Relaxed structures: VCrMnSi

One point defect at a time was put into VCrMnSi: V vacancy; Cr vacancy. The perfect cell has 32 atoms. Its lattice was held, and the atoms relaxed.

VCrMnSi (F-43m), spin-polarized, relaxed in PBEsol (Quantum ESPRESSO):
{"group": "F-43m", "cell": {"a": 5.671}, "sites": [["Cr", "4d", 0.25, 0.25, 0.75], ["Mn", "4c", 0.25, 0.25, 0.25], ["Si", "4b", 0, 0, 0.5], ["V", "4a", 0, 0, 0]]}

A neutral V vacancy in VCrMnSi (F-43m), 32-atom cell, spin-polarized, relaxed in PBEsol (Quantum ESPRESSO):
{"group": "F-43m", "cell": {"a": 11.343}, "sites": [["Cr", "16e", 0.1206, 0.1206, 0.1206], ["Cr", "16e", 0.1254, 0.1254, 0.6254], ["Mn", "16e", 0.1237, 0.1237, 0.8763], ["Mn", "16e", 0.1252, 0.1252, 0.3748], ["Si", "4c", 0.25, 0.25, 0.25], ["Si", "4d", 0.25, 0.25, 0.75], ["Si", "24f", 0, 0, 0.2531], ["V", "4b", 0, 0, 0.5], ["V", "24g", 0.0009, 0.25, 0.25]]}

A neutral V vacancy in VCrMnSi (F-43m), 32-atom cell, spin-polarized, relaxed in r2SCAN (VASP) (doubtful):
{"group": "F-43m", "cell": {"a": 11.46}, "sites": [["Cr", "16e", 0.1216, 0.1216, 0.1216], ["Cr", "16e", 0.1252, 0.1252, 0.6252], ["Mn", "16e", 0.1233, 0.1233, 0.8767], ["Mn", "16e", 0.1251, 0.1251, 0.3749], ["Si", "4c", 0.25, 0.25, 0.25], ["Si", "4d", 0.25, 0.25, 0.75], ["Si", "24f", 0, 0, 0.2533], ["V", "4b", 0, 0, 0.5], ["V", "24g", 0.0008, 0.25, 0.25]]}

A neutral Cr vacancy in VCrMnSi (F-43m), 32-atom cell, spin-polarized, relaxed in PBEsol (Quantum ESPRESSO):
{"group": "F-43m", "cell": {"a": 11.343}, "sites": [["Cr", "4c", 0.25, 0.25, 0.25], ["Cr", "24f", 0, 0, 0.2504], ["Mn", "4a", 0, 0, 0], ["Mn", "4b", 0, 0, 0.5], ["Mn", "24g", 0.0019, 0.25, 0.25], ["Si", "16e", 0.1247, 0.1247, 0.3753], ["Si", "16e", 0.1287, 0.1287, 0.8713], ["V", "16e", 0.1249, 0.1249, 0.1249], ["V", "16e", 0.1298, 0.1298, 0.6298]]}

A neutral Cr vacancy in VCrMnSi (F-43m), 32-atom cell, spin-polarized, relaxed in r2SCAN (VASP) (doubtful):
{"group": "F-43m", "cell": {"a": 11.46}, "sites": [["Cr", "4c", 0.25, 0.25, 0.25], ["Cr", "24f", 0, 0, 0.2501], ["Mn", "4a", 0, 0, 0], ["Mn", "4b", 0, 0, 0.5], ["Mn", "24g", 0.0019, 0.25, 0.25], ["Si", "16e", 0.1254, 0.1254, 0.3746], ["Si", "16e", 0.1291, 0.1291, 0.8709], ["V", "16e", 0.125, 0.125, 0.125], ["V", "16e", 0.1298, 0.1298, 0.6298]]}
